Na3AsS2Se2 (P21)

This crystal was derived from Na3PS2Se2 (Ccc2; itself made from Na3PS4 by substitution) by rearranging the S and Se atoms into a pattern of space group P21, then replacing P by As.

Method
Structure relaxed by PBEsol in the program GPAW. Also run on that structure: the hybrid HSE06+D3(BJ) (VASP).

Computing times, on virtual CPUs of a shared server
Method | k-points | One run
PBEsol (GPAW) | 4×4×4 | 2.7 min on 4 CPUs
revTPSS (VASP) | 4×4×4 | not given
HSE06+D3(BJ) (VASP) | 2×2×2 | not given
One run is the wall time to compute the 16-atom cell from scratch, at fixed geometry with those k-points, plus any analysis of its bands, orbitals and charges, which differs between methods.

The formation energy's elemental references include the S8 molecule.

Properties
Band gap (eV): PBEsol gives 0.75, HSE06+D3(BJ) gives 1.80
Formation energy (eV/atom): PBEsol gives −0.727
Volume per atom (Å³): PBEsol gives 22.85

In PBEsol the gap is direct; the valence edge is mainly Se p and S p; the conduction edge is mainly As s, Se p and S p. Local-orbital vdW-DF2 in the program SIESTA disagrees on the volume per atom, giving 25.94 Å³. Local-orbital PBE in the program CP2K has no result, as its relaxation didn't settle in 14 steps.

Stability
At 0 K, the machine-learned potential PET-OMAD-S finds no imaginary vibration at the zone centre.

Structure
The crystal is monoclinic (P21). Its primitive cell in extended XYZ format, in Å:
16
Lattice="-5.1497 4.975 0 5.1574 4.9858 0 0 0 -7.1219" pbc="T T T"
Na -0.221 9.677 -7.016
Na 0.233 5.264 -3.455
Na 0.115 9.852 -3.458
Na -0.103 5.089 -7.019
Na -2.339 2.775 -3.609
Na -2.807 7.18 -0.048
As -2.613 2.532 -0.044
As -2.532 7.423 -3.605
S -2.428 5.587 -2.408
S -2.717 4.369 -5.969
S 0.809 7.467 -1.399
S -0.798 7.474 -4.96
Se 2.478 5.683 -5.716
Se 2.683 4.283 -2.155
Se 0.622 2.488 -4.838
Se -0.618 2.492 -1.277